Relaxed structures: TiMoCo6

Biaxial strain was applied to TiMoCo6 in the (0001) plane. Positive strain is tensile. The atoms and the rest of the lattice relaxed, so that the only stress is the imposed one.

TiMoCo6 (P-6m2), -1% biaxial strain in the (0001) plane, relaxed in r2SCAN (VASP):
{"group": "P-6m2", "cell": {"a": 4.988, "c": 4.08}, "sites": [["Co", "3j", 0.1611, 0.3221, 0], ["Co", "3k", 0.3184, 0.1592, 0.5], ["Mo", "1d", "1/3", "2/3", 0.5], ["Ti", "1e", "2/3", "1/3", 0]]}

TiMoCo6 (P-6m2), -1% biaxial strain in the (0001) plane, relaxed in PBEsol (GPAW):
{"group": "P-6m2", "cell": {"a": 4.978, "c": 4.069}, "sites": [["Co", "3j", 0.1614, 0.3229, 0], ["Co", "3k", 0.3198, 0.1599, 0.5], ["Mo", "1d", "1/3", "2/3", 0.5], ["Ti", "1e", "2/3", "1/3", 0]]}

TiMoCo6 (P-6m2), -2% biaxial strain in the (0001) plane, relaxed in r2SCAN (VASP):
{"group": "P-6m2", "cell": {"a": 4.937, "c": 4.103}, "sites": [["Co", "3j", 0.1612, 0.3224, 0], ["Co", "3k", 0.3193, 0.1596, 0.5], ["Mo", "1d", "1/3", "2/3", 0.5], ["Ti", "1e", "2/3", "1/3", 0]]}

TiMoCo6 (P-6m2), -2% biaxial strain in the (0001) plane, relaxed in PBEsol (GPAW):
{"group": "P-6m2", "cell": {"a": 4.927, "c": 4.093}, "sites": [["Co", "3j", 0.1616, 0.3232, 0], ["Co", "3k", 0.3206, 0.1603, 0.5], ["Mo", "1d", "1/3", "2/3", 0.5], ["Ti", "1e", "2/3", "1/3", 0]]}

TiMoCo6 (P-6m2), -3% biaxial strain in the (0001) plane, relaxed in r2SCAN (VASP):
{"group": "P-6m2", "cell": {"a": 4.887, "c": 4.126}, "sites": [["Co", "3j", 0.1613, 0.3227, 0], ["Co", "3k", 0.3201, 0.1601, 0.5], ["Mo", "1d", "1/3", "2/3", 0.5], ["Ti", "1e", "2/3", "1/3", 0]]}

TiMoCo6 (P-6m2), -3% biaxial strain in the (0001) plane, relaxed in PBEsol (GPAW):
{"group": "P-6m2", "cell": {"a": 4.877, "c": 4.116}, "sites": [["Co", "3j", 0.1618, 0.3235, 0], ["Co", "3k", 0.3214, 0.1607, 0.5], ["Mo", "1d", "1/3", "2/3", 0.5], ["Ti", "1e", "2/3", "1/3", 0]]}

TiMoCo6 (P-6m2), -3% biaxial strain in the (0001) plane, other dimensions held, relaxed in r2SCAN (VASP):
{"group": "P-6m2", "cell": {"a": 4.887, "c": 4.055}, "sites": [["Co", "3j", 0.1612, 0.3224, 0], ["Co", "3k", 0.3201, 0.16, 0.5], ["Mo", "1d", "1/3", "2/3", 0.5], ["Ti", "1e", "2/3", "1/3", 0]]}

TiMoCo6 (P-6m2), -3% biaxial strain in the (0001) plane, other dimensions held, relaxed in PBEsol (GPAW):
{"group": "P-6m2", "cell": {"a": 4.877, "c": 4.046}, "sites": [["Co", "3j", 0.1616, 0.3233, 0], ["Co", "3k", 0.3214, 0.1607, 0.5], ["Mo", "1d", "1/3", "2/3", 0.5], ["Ti", "1e", "2/3", "1/3", 0]]}
